Trigonal Ru4Co3 from first principles

The starting structure is that of Ru (Fm-3m), with 3/7 of the Ru replaced by Co in one ordered arrangement.

We optimised the atoms and lattice with plane-wave PBEsol, keeping the symmetry. We then ran r2SCAN on the result. For comparison we relaxed it with the machine-learned potential SevenNet-l3i5.

Computing times, on virtual CPUs of a shared Intel Xeon (Granite Rapids) server
Method | k-points | One run
PBEsol | 17×17×17 | 96 s on 16 CPUs
r2SCAN | 17×17×17 | 2.3 min on 12 CPUs
SevenNet-l3i5 | n/a | under 1 s on 1 CPU
One run is the wall time to compute the 7-atom cell from scratch, at fixed geometry with those k-points, plus any analysis of its bands, orbitals and charges, which differs between methods.

The density of states is a broadened average over interpolated bands, and can be 20% or more from the value at the Fermi level itself. Bulk Ru4Co3 was computed with parallel spins. At its relaxed geometry under PBEsol, one antiparallel start ends about 15 meV per magnetic atom higher, and no other order was tried.

Property | PBEsol | SevenNet-l3i5 | r2SCAN
Formation energy (eV/atom) | 0.196 | 0.108 | n/a
Spin moment per atom (μB) | 0.35 | n/a | 1.03
Volume per atom (Å³) | 12.14 | 12.71 | n/a
Bulk modulus (GPa) | n/a | 258 | n/a
Density of states at E_F (states/eV per atom) | 1.39 | n/a | 1.16

It has no band gap in PBEsol, and the states at the Fermi level are mainly Co d and Ru d.

At 0 K, SevenNet-l3i5 finds no imaginary vibration at the zone centre. In PBEsol it is unstable against its elements.

data_Ru4Co3
_symmetry_space_group_name_H-M 'R-3m'
_symmetry_Int_Tables_number 166
_cell_length_a 2.598
_cell_length_b 2.598
_cell_length_c 43.631
_cell_angle_alpha 90
_cell_angle_beta 90
_cell_angle_gamma 120
loop_
_atom_site_label
_atom_site_fract_x
_atom_site_fract_y
_atom_site_fract_z
Co1 0 0 0.4276
Co2 0 0 0
Ru1 0 0 0.1417
Ru2 0 0 0.2862